Relaxed structures: Ca2PdZn2

In Ca2PdZn2, a fraction x of the Ca atoms was replaced by La. Every composition used one cell of 10 atoms with 4 of these sites, and the atoms and the lattice relaxed.

Ca2PdZn2 (C2/m), relaxed in PBEsol (our DFT code):
{"group": "C2/m", "cell": {"a": 6.8, "b": 9.212, "c": 4.586, "beta": 132.38}, "sites": [["Ca", "4g", 0, 0.3106, 0], ["Pd", "2c", 0, 0, 0.5], ["Zn", "4i", 0.2498, 0.5, 0.7502]]}

Ca2PdZn2 (C2/m), relaxed in SG4 (VASP):
{"group": "C2/m", "cell": {"a": 6.821, "b": 9.26, "c": 4.576, "beta": 132.1}, "sites": [["Ca", "4g", 0, 0.3099, 0], ["Pd", "2c", 0, 0, 0.5], ["Zn", "4i", 0.2498, 0.5, 0.7501]]}

Ca2PdZn2 (C2/m), relaxed in AM05 (SIESTA):
{"group": "C2/m", "cell": {"a": 6.794, "b": 9.208, "c": 4.628, "beta": 132.84}, "sites": [["Ca", "4g", 0, 0.3104, 0], ["Pd", "2c", 0, 0, 0.5], ["Zn", "4i", 0.2489, 0.5, 0.7493]]}

Ca3LaPd2Zn4 (C2), relaxed in SG4 (VASP):
{"group": "C2", "cell": {"a": 6.829, "b": 9.273, "c": 6.836, "beta": 94.06}, "sites": [["Ca", "2a", 0, 0.6943, 0], ["Ca", "2b", 0, 0.1882, 0.5], ["Ca", "2b", 0, 0.8083, 0.5], ["La", "2a", 0, 0.3164, 0], ["Pd", "4c", 0.2434, 0.4974, 0.7567], ["Zn", "4c", 0.1195, 0.0003, 0.8692], ["Zn", "4c", 0.1297, 0.4988, 0.3812]]}

Ca3LaPd2Zn4 (C2), relaxed in r2SCAN (our DFT code):
{"group": "C2", "cell": {"a": 6.856, "b": 9.397, "c": 6.861, "beta": 92.79}, "sites": [["Ca", "2a", 0, 0.6926, 0], ["Ca", "2b", 0, 0.1869, 0.5], ["Ca", "2b", 0, 0.8096, 0.5], ["La", "2a", 0, 0.3175, 0], ["Pd", "4c", 0.244, 0.498, 0.7557], ["Zn", "4c", 0.1186, 0.9995, 0.869], ["Zn", "4c", 0.1296, 0.4992, 0.3819]]}

Ca3LaPd2Zn4 (C2), relaxed in HISS (our DFT code):
{"group": "C2", "cell": {"a": 6.921, "b": 9.512, "c": 6.941, "beta": 91.4}, "sites": [["Ca", "2a", 0, 0.6917, 0], ["Ca", "2b", 0, 0.1851, 0.5], ["Ca", "2b", 0, 0.81, 0.5], ["La", "2a", 0, 0.3205, 0], ["Pd", "4c", 0.2441, 0.4989, 0.7554], ["Zn", "4c", 0.1181, 0.0004, 0.8705], ["Zn", "4c", 0.1287, 0.497, 0.3816]]}

CaLaPdZn2 (C2), relaxed in PBEsol (our DFT code):
{"group": "C2", "cell": {"a": 6.855, "b": 9.257, "c": 4.676, "beta": 133.0}, "sites": [["Ca", "2a", 0, 0.3082, 0], ["La", "2a", 0, 0.6863, 0], ["Pd", "2b", 0, 0.005, 0.5], ["Zn", "4c", 0.2494, 0.0003, 0.2496]]}

CaLaPdZn2 (C2), relaxed in SG4 (VASP):
{"group": "C2", "cell": {"a": 6.867, "b": 9.274, "c": 4.677, "beta": 132.91}, "sites": [["Ca", "2a", 0, 0.3078, 0], ["La", "2a", 0, 0.6864, 0], ["Pd", "2b", 0, 0.0053, 0.5], ["Zn", "4c", 0.2492, 0.0003, 0.2494]]}

CaLaPdZn2 (C2), relaxed in r2SCAN (our DFT code):
{"group": "C2", "cell": {"a": 6.904, "b": 9.429, "c": 4.749, "beta": 133.41}, "sites": [["Ca", "2a", 0, 0.3092, 0], ["La", "2a", 0, 0.6854, 0], ["Pd", "2b", 0, 0.0041, 0.5], ["Zn", "4c", 0.248, 0.0006, 0.2481]]}

CaLaPdZn2 (C2), relaxed in HSE06 (our DFT code):
{"group": "C2", "cell": {"a": 6.973, "b": 9.501, "c": 4.799, "beta": 133.38}, "sites": [["Ca", "2a", 0, 0.3092, 0], ["La", "2a", 0, 0.6844, 0], ["Pd", "2b", 0, 0.004, 0.5], ["Zn", "4c", 0.247, 0.0012, 0.2469]]}

CaLaPdZn2 (C2), relaxed in HISS (our DFT code):
{"group": "C2", "cell": {"a": 6.957, "b": 9.556, "c": 4.832, "beta": 133.91}, "sites": [["Ca", "2a", 0, 0.3098, 0], ["La", "2a", 0, 0.6845, 0], ["Pd", "2b", 0, 0.0023, 0.5], ["Zn", "4c", 0.2468, 0.0017, 0.2462]]}

CaLaPdZn2 (C2), relaxed in AM05 (SIESTA):
{"group": "C2", "cell": {"a": 6.849, "b": 9.231, "c": 4.664, "beta": 132.91}, "sites": [["Ca", "2a", 0, 0.6916, 0], ["La", "2a", 0, 0.3119, 0], ["Pd", "2b", 0, 0.9978, 0.5], ["Zn", "4c", 0.2496, 0.4994, 0.7498]]}

CaLa3Pd2Zn4 (C2), relaxed in SG4 (VASP):
{"group": "C2", "cell": {"a": 6.811, "b": 9.476, "c": 6.816, "beta": 94.11}, "sites": [["Ca", "2b", 0, 0.1914, 0.5], ["La", "2a", 0, 0.3089, 0], ["La", "2a", 0, 0.6907, 0], ["La", "2b", 0, 0.8133, 0.5], ["Pd", "4c", 0.2437, 0.4977, 0.7557], ["Zn", "4c", 0.1213, 0.9999, 0.8707], ["Zn", "4c", 0.1277, 0.5002, 0.38]]}

CaLa3Pd2Zn4 (C2), relaxed in r2SCAN (our DFT code):
{"group": "C2", "cell": {"a": 6.859, "b": 9.649, "c": 6.867, "beta": 93.36}, "sites": [["Ca", "2b", 0, 0.1889, 0.5], ["La", "2a", 0, 0.3106, 0], ["La", "2a", 0, 0.6906, 0], ["La", "2b", 0, 0.8131, 0.5], ["Pd", "4c", 0.244, 0.4983, 0.7551], ["Zn", "4c", 0.1205, 0.0009, 0.871], ["Zn", "4c", 0.1272, 0.4992, 0.3811]]}

CaLa3Pd2Zn4 (C2), relaxed in HISS (our DFT code):
{"group": "C2", "cell": {"a": 6.921, "b": 9.728, "c": 6.928, "beta": 92.94}, "sites": [["Ca", "2b", 0, 0.188, 0.5], ["La", "2a", 0, 0.313, 0], ["La", "2a", 0, 0.6897, 0], ["La", "2b", 0, 0.8124, 0.5], ["Pd", "4c", 0.2433, 0.4993, 0.7554], ["Zn", "4c", 0.1192, 0.0003, 0.8721], ["Zn", "4c", 0.1271, 0.4988, 0.382]]}

La2PdZn2 (C2/m), relaxed in PBEsol (our DFT code):
{"group": "C2/m", "cell": {"a": 6.755, "b": 9.633, "c": 4.616, "beta": 133.1}, "sites": [["La", "4g", 0, 0.3074, 0], ["Pd", "2c", 0, 0, 0.5], ["Zn", "4i", 0.2497, 0.5, 0.7494]]}

La2PdZn2 (C2/m), relaxed in SG4 (VASP):
{"group": "C2/m", "cell": {"a": 6.765, "b": 9.618, "c": 4.619, "beta": 133.05}, "sites": [["La", "4g", 0, 0.3073, 0], ["Pd", "2c", 0, 0, 0.5], ["Zn", "4i", 0.2497, 0.5, 0.7493]]}

La2PdZn2 (C2/m), relaxed in r2SCAN (our DFT code):
{"group": "C2/m", "cell": {"a": 6.823, "b": 9.804, "c": 4.688, "beta": 133.36}, "sites": [["La", "4g", 0, 0.3074, 0], ["Pd", "2c", 0, 0, 0.5], ["Zn", "4i", 0.2492, 0, 0.2494]]}

La2PdZn2 (C2/m), relaxed in HSE06 (our DFT code):
{"group": "C2/m", "cell": {"a": 6.888, "b": 9.82, "c": 4.729, "beta": 133.34}, "sites": [["La", "4g", 0, 0.3083, 0], ["Pd", "2c", 0, 0, 0.5], ["Zn", "4i", 0.2481, 0, 0.2486]]}

La2PdZn2 (C2/m), relaxed in HISS (our DFT code):
{"group": "C2/m", "cell": {"a": 6.885, "b": 9.841, "c": 4.744, "beta": 133.54}, "sites": [["La", "4g", 0, 0.3082, 0], ["Pd", "2c", 0, 0, 0.5], ["Zn", "4i", 0.2476, 0, 0.248]]}

La2PdZn2 (C2/m), relaxed in AM05 (SIESTA):
{"group": "C2/m", "cell": {"a": 6.757, "b": 9.566, "c": 4.591, "beta": 132.79}, "sites": [["La", "4g", 0, 0.307, 0], ["Pd", "2c", 0, 0, 0.5], ["Zn", "4i", 0.2486, 0.5, 0.7483]]}
